Magnetic moments of NdCo9Si4 (I4/mcm)

The starting structure is Materials Project mp-17319.

Method
VASP relaxed the atoms and the lattice in PBE, with PBE PAW potentials (Si, Co, Nd_3), a 520 eV cutoff, Gaussian smearing of 0.1 eV and 5×5×5 k-points along the computed cell's own vectors. The spins are collinear and spin–orbit coupling is left out, so no moment has an orbital part. An atom's moment is the part within a sphere round it, so the atoms' moments needn't add up to the cell's. In a test, such moments on V to Ni lay typically 0.2 to 0.4 μB from measured ordered moments. In a test, a search of spin orders like the one below ended with antiparallel spins for three in four known antiferromagnets, and with parallel ones for seven in eight ferromagnets.

Computing times, on virtual CPUs of a shared Intel Xeon server
Method | k-points | Work | Runs | Total CPU time
PBE (VASP) | 5×5×5 | 1 cell of 28 atoms, relaxed | 4 | 13 h
A total includes any relaxation, mostly from another method's geometry, and further runs for band edges, spin states, other properties or references, whose cells and meshes can differ.

The 4f electrons of Nd are frozen in the core, as in Nd³⁺, so no computed moment includes theirs. By Hund's rules the free ion has 3.27 μB, from spin and orbit together, and a crystal's field can lower that. The PBE formation energy is against the pure elements, each relaxed by the same method, and has no fitted corrections. In a test on known compounds, such values lay typically 0.05 eV per atom from measured enthalpies, and over 0.18 in one case of ten. It doesn't show whether the crystal is stable against other compounds.

Results
Property | Method and value
Net spin moment of the 28-atom cell, without the 4f electrons of Nd | PBE gives 9.90 μB
Formation energy | PBE gives −0.479 eV/atom
Volume | PBE gives 12.25 Å³ per atom

In PBE the state given has parallel spins, and no gap or one of under 0.1 eV. Its spins started with sizes of 2.5 μB on Co. The crystal was first relaxed from a start with parallel spins, and two other patterns of signs were then tried at that geometry. The first state is the one given. The nearest other had no atom with a moment of 0.1 μB or more, with a net moment of 0.00 μB for this cell, and lay 20 meV per atom of Co above it. An order that wasn't tried may lie lower. The relaxation kept the symmetry of the atoms and their starting spins. Any distortions of under 0.02 Å were then averaged out.

Structure
The crystal is tetragonal (I4/mcm). Its 28-atom cell in POSCAR format:
NdCo9Si4
1.0
-3.8672 3.8672 5.7337
3.8672 -3.8672 5.7337
3.8672 3.8672 -5.7337
Si Co Nd
8 18 2
Direct
0.7901 0.2901 0.837
0.5469 0.0469 0.837
0.0469 0.2099 0.5
0.2901 0.4531 0.5
0.9531 0.7901 0.5
0.4531 0.9531 0.163
0.2099 0.7099 0.163
0.7099 0.5469 0.5
0.1899 0.9498 0.5
0.9498 0.4498 0.7599
0.6899 0.1899 0.2401
0.0502 0.5502 0.2401
0.4498 0.6899 0.5
0.699 0.4302 0.1292
0.301 0.5698 0.8708
0.9302 0.199 0.1292
0.0698 0.801 0.8708
0.199 0.0698 0.2689
0.801 0.9302 0.7311
0.4302 0.301 0.7311
0.8101 0.0502 0.5
0.3101 0.8101 0.7599
0.5 0 0.5
0 0.5 0.5
0.5698 0.699 0.2689
0.5502 0.3101 0.5
0.25 0.25 0
0.75 0.75 0

Spin moments in μB, without the 4f electrons of Nd, in the same order of atoms:
PBE: −0.02 −0.02 −0.02 −0.02 −0.02 −0.02 −0.02 −0.02 0.30 0.30 0.30 0.30 0.30 0.93 0.93 0.93 0.93 0.93 0.93 0.93 0.30 0.30 0.37 0.37 0.93 0.30 −0.05 −0.05

Experiment
The measured lattice constant a is 7.788 Å (Mohapatra et al., 2007), while PBE gives 7.734 Å. The measured lattice constant c is 11.509 Å (Mohapatra et al., 2007), while PBE gives 11.467 Å. The measured saturation moment per atom is 0.251 μB at 2 K (El-Hagary, 2008; one of 2 reports; it includes the orbital moment).